Relaxed structures: Mn2FePtNi2

In Mn2FePtNi2, every Ni atom was replaced by Co or Pd. Each began in the structure of Mn2FePtNi2, and the atoms and the lattice relaxed within its symmetry.

Mn2FePtPd2 (P4mm), held on the lattice of Mn2FePtNi2, spin-polarized, relaxed in PBEsol (VASP):
{"group": "P4mm", "cell": {"a": 2.718, "c": 10.019}, "sites": [["Fe", "1a", 0, 0, 0.9979], ["Mn", "1a", 0, 0, 0.3344], ["Mn", "1a", 0, 0, 0.6679], ["Pd", "1b", 0.5, 0.5, 0.5017], ["Pd", "1b", 0.5, 0.5, 0.8341], ["Pt", "1b", 0.5, 0.5, 0.164]]}
